Computed properties of Ba2ScHfO6 (Fm-3m)

This crystal was derived from Ba2ScSnO6 (Fm-3m) by replacing Sn by Hf.

How was it computed?
Structure relaxed by r2SCAN in our DFT code. Also run on that structure: the hybrid HSE06 (our DFT code). Relaxed separately: PBEsol (Quantum ESPRESSO) and the machine-learned potential SevenNet-l3i5.

Computing times, on virtual CPUs of a shared AMD EPYC server
Method | k-points | One run
r2SCAN (our DFT code) | 7×7×7 | 15 s on 1 CPU
r2SCAN (VASP) | 7×7×7 | not given
PBEsol (Quantum ESPRESSO) | 7×7×7 | not given
r2SCAN (our DFT code, second run) | 7×7×7 | 13 s on 1 CPU
TM (VASP) | 7×7×7 | not given
HSE06 (our DFT code) | 7×7×7 | 1.9 min on 8 CPUs
HISS (our DFT code) | 7×7×7 | 3 min on 8 CPUs
SevenNet-l3i5 | n/a | under 1 s on 1 CPU
One run is the wall time to compute the 10-atom cell from scratch, at fixed geometry with those k-points, plus any analysis of its bands, orbitals and charges, which differs between methods.

HSE06 tends to make a metal's bands too wide and its moments too large, so a GGA is often nearer to measurement. The density of states is a broadened average over interpolated bands, and can be 20% or more from the value at the Fermi level itself.

Where are the atoms?
data_Ba2ScHfO6
_symmetry_space_group_name_H-M 'Fm-3m'
_symmetry_Int_Tables_number 225
_cell_length_a 8.363
_cell_length_b 8.363
_cell_length_c 8.363
_cell_angle_alpha 90
_cell_angle_beta 90
_cell_angle_gamma 90
loop_
_atom_site_label
_atom_site_fract_x
_atom_site_fract_y
_atom_site_fract_z
O1 0 0 0.2515
Sc1 0 0 0
Hf1 0 0 0.5
Ba1 0.25 0.25 0.25

What does the calculation predict?
Property | Method and value
Formation energy (eV/atom) | r2SCAN gives −3.353, PBEsol gives −3.170, SevenNet-l3i5 gives −3.104
Volume per atom (Å³) | r2SCAN gives 14.62, PBEsol gives 14.32, SevenNet-l3i5 gives 14.93
Bulk modulus (GPa) | SevenNet-l3i5 gives 137
Density of states at E_F (states/eV per atom) | r2SCAN gives 0.73, HSE06 gives 0.52, PBEsol gives 0.72
Shear modulus (GPa) | SevenNet-l3i5 gives 68
Debye temperature from elasticity (K) | SevenNet-l3i5 gives 434
Highest phonon at Γ (cm⁻¹) | SevenNet-l3i5 gives 735

It has no band gap in r2SCAN, and the states at the Fermi level are mainly O p. It has none in HSE06 or HISS either.

What is known of its stability?
At 0 K, LDA in our DFT code finds no imaginary vibration at the zone centre.